Relaxed structures: In3GaTeSe3

In In3GaTeSe3, one Te atom in 4 was replaced by S or Br. All runs used one cell of 32 atoms, in which the atoms and the lattice relaxed.

In3GaTeSe3 (P3m1), relaxed in r2SCAN+D3(BJ):
{"group": "P3m1", "cell": {"a": 4.031, "c": 16.957}, "sites": [["Ga", "1c", "2/3", "1/3", 0.9239], ["In", "1b", "1/3", "2/3", 0.4102], ["In", "1b", "1/3", "2/3", 0.5737], ["In", "1c", "2/3", "1/3", 0.0782], ["Se", "1a", 0, 0, 0.1518], ["Se", "1a", 0, 0, 0.8625], ["Se", "1c", "2/3", "1/3", 0.3359], ["Te", "1c", "2/3", "1/3", 0.6637]]}

In3GaTeSe3 (P3m1), relaxed in PBE+D3(BJ):
{"group": "P3m1", "cell": {"a": 4.059, "c": 16.545}, "sites": [["Ga", "1c", "2/3", "1/3", 0.0791], ["In", "1b", "1/3", "2/3", 0.4237], ["In", "1b", "1/3", "2/3", 0.5918], ["In", "1c", "2/3", "1/3", 0.9201], ["Se", "1a", 0, 0, 0.142], ["Se", "1a", 0, 0, 0.8439], ["Se", "1c", "2/3", "1/3", 0.6685], ["Te", "1c", "2/3", "1/3", 0.331]]}

S substituting for Te in In3GaTeSe3 (P3m1), 1 in 4, relaxed in r2SCAN+D3(BJ):
{"group": "P3m1", "cell": {"a": 7.996, "c": 16.963}, "sites": [["Ga", "1a", 0, 0, 0.0768], ["Ga", "3d", 0.0009, 0.5005, 0.077], ["In", "1a", 0, 0, 0.9226], ["In", "1b", "1/3", "2/3", 0.4257], ["In", "1b", "1/3", "2/3", 0.5889], ["In", "3d", 0.0007, 0.5003, 0.9229], ["In", "3d", 0.3254, 0.1627, 0.4231], ["In", "3d", 0.3319, 0.1659, 0.5869], ["S", "1a", 0, 0, 0.3568], ["Se", "1a", 0, 0, 0.6634], ["Se", "1c", "2/3", "1/3", 0.1384], ["Se", "1c", "2/3", "1/3", 0.8486], ["Se", "3d", 0.1662, 0.3324, 0.1395], ["Se", "3d", 0.1667, 0.3334, 0.8477], ["Se", "3d", 0.5008, 0.0016, 0.6625], ["Te", "3d", 0.0016, 0.5008, 0.3334]]}

S substituting for Te in In3GaTeSe3 (P3m1), 1 in 4, relaxed in PBE+D3(BJ):
{"group": "P3m1", "cell": {"a": 8.024, "c": 16.674}, "sites": [["Ga", "1a", 0, 0, 0.0787], ["Ga", "3d", 0.0013, 0.5006, 0.079], ["In", "1a", 0, 0, 0.9212], ["In", "1b", "1/3", "2/3", 0.4248], ["In", "1b", "1/3", "2/3", 0.5911], ["In", "3d", 0.001, 0.5005, 0.9215], ["In", "3d", 0.3249, 0.1624, 0.4209], ["In", "3d", 0.3313, 0.1657, 0.588], ["S", "1a", 0, 0, 0.3519], ["Se", "1a", 0, 0, 0.6675], ["Se", "1c", "2/3", "1/3", 0.1425], ["Se", "1c", "2/3", "1/3", 0.8448], ["Se", "3d", 0.166, 0.3321, 0.1439], ["Se", "3d", 0.1667, 0.3334, 0.8437], ["Se", "3d", 0.5012, 0.0025, 0.6664], ["Te", "3d", 0.0022, 0.5011, 0.3292]]}

Br substituting for Te in In3GaTeSe3 (P3m1), 1 in 4, relaxed in r2SCAN+D3(BJ):
{"group": "P3m1", "cell": {"a": 8.033, "c": 16.952}, "sites": [["Br", "1a", 0, 0, 0.3528], ["Ga", "1a", 0, 0, 0.0769], ["Ga", "3d", 0.0013, 0.5007, 0.0769], ["In", "1a", 0, 0, 0.9222], ["In", "1b", "1/3", "2/3", 0.4253], ["In", "1b", "1/3", "2/3", 0.5896], ["In", "3d", 0.0013, 0.5007, 0.9223], ["In", "3d", 0.335, 0.1675, 0.5899], ["In", "3d", 0.3654, 0.1827, 0.4268], ["Se", "1a", 0, 0, 0.6628], ["Se", "1c", "2/3", "1/3", 0.1371], ["Se", "1c", "2/3", "1/3", 0.8487], ["Se", "3d", 0.0001, 0.5, 0.6641], ["Se", "3d", 0.1666, 0.3333, 0.8473], ["Se", "3d", 0.1668, 0.3335, 0.1386], ["Te", "3d", 0.0057, 0.5029, 0.3289]]}

Br substituting for Te in In3GaTeSe3 (P3m1), 1 in 4, relaxed in PBE+D3(BJ):
{"group": "P3m1", "cell": {"a": 8.067, "c": 16.65}, "sites": [["Br", "1a", 0, 0, 0.3459], ["Ga", "1a", 0, 0, 0.0791], ["Ga", "3d", 0.0006, 0.5003, 0.0795], ["In", "1a", 0, 0, 0.9208], ["In", "1b", "1/3", "2/3", 0.4233], ["In", "1b", "1/3", "2/3", 0.5913], ["In", "3d", 0.001, 0.5005, 0.9211], ["In", "3d", 0.3346, 0.1673, 0.5919], ["In", "3d", 0.359, 0.1795, 0.4235], ["Se", "1a", 0, 0, 0.6669], ["Se", "1c", "2/3", "1/3", 0.1425], ["Se", "1c", "2/3", "1/3", 0.8445], ["Se", "3d", 0.0004, 0.5002, 0.6686], ["Se", "3d", 0.1661, 0.3322, 0.1435], ["Se", "3d", 0.1666, 0.3333, 0.8434], ["Te", "3d", 0.006, 0.503, 0.3237]]}
